LaMn2In2B (P4/mmm)

This crystal was built from LaRu2Al2B (P4/mmm) by replacing Al by In, then replacing Ru by Mn.

VASP relaxed the cell in r2SCAN, with PBE PAW potentials (B, Mn_pv, In_d, La), a 520 eV cutoff, Gaussian smearing of 0.1 eV. That geometry also served for LDA (GPAW). A copy was also relaxed with PBEsol (VASP) and the machine-learned potential PET-OMat-S.

Computing times, on virtual CPUs of a shared Intel Xeon server
Method | k-points | One run
r2SCAN (VASP) | 9×9×7 | not given
r2SCAN (GPAW) | 9×9×7 | 3.5 min on 8 CPUs
PBEsol (VASP) | 9×9×7 | not given
LDA (GPAW) | 9×9×7 | 3.8 min on 2 CPUs
r2SCAN+SOC (VASP) | 9×9×7 | not given
LAK (VASP) | 9×9×7 | not given
PET-OMat-S | n/a | under 1 s on 1 CPU
PBEsol+DMFT (w2dynamics) | 10×10×6 | not given
One run is the wall time to compute the 6-atom cell from scratch, at fixed geometry with those k-points, plus any analysis of its bands, orbitals and charges, which differs between methods. DMFT's k-points and times are for primitive cells, which can have fewer atoms, and one run covers its bands and all the iterations of its loop.

r2SCAN tends to overstate a metal's moments. The formation energy's elemental references include antiferromagnetic fcc Mn. The density of states is a broadened average over interpolated bands, and can be 20% or more from the value at the Fermi level itself. Bulk LaMn2In2B was computed with parallel spins. At its relaxed geometry under PBEsol, one antiparallel start ends about 190 meV per magnetic atom higher, and no other order was tried. That test may not hold for r2SCAN, which finds much larger moments.

The crystal is tetragonal, P4/mmm (No. 123), with a = 4.338 Å, c = 6.184 Å. Its sites are B 1b (0, 0, 1/2); In 2h (1/2, 1/2, 0.229); Mn 2e (0, 1/2, 1/2); La 1a (0, 0, 0).

Property | Method and value
Formation energy (eV/atom) | r2SCAN gives −0.282, PBEsol gives −0.173, PET-OMat-S gives −0.162
Spin moment per atom (μB) | r2SCAN gives 0.92, PBEsol gives 0.46, LDA gives 0.71
Volume per atom (Å³) | r2SCAN gives 19.39, PBEsol gives 17.48, PET-OMat-S gives 18.36
Bulk modulus (GPa) | PET-OMat-S gives 72
Density of states at E_F (states/eV per atom) | r2SCAN gives 0.61, PBEsol gives 0.63, LDA gives 0.82

It has no band gap in r2SCAN. Dynamical mean-field theory (PBEsol+DMFT in w2dynamics; U = 6 eV and J = 0.76 eV on Mn d; no 4f states) describes the paramagnet at 600 K. Such results depend on U and J. The paramagnet is a bad metal, in which d electrons of Mn scatter too strongly to form quasiparticles, so it has no mass enhancement. It has unscreened d moments of up to 2.7 μB.

At 0 K, PET-OMat-S finds no imaginary vibration in a supercell of 48 atoms.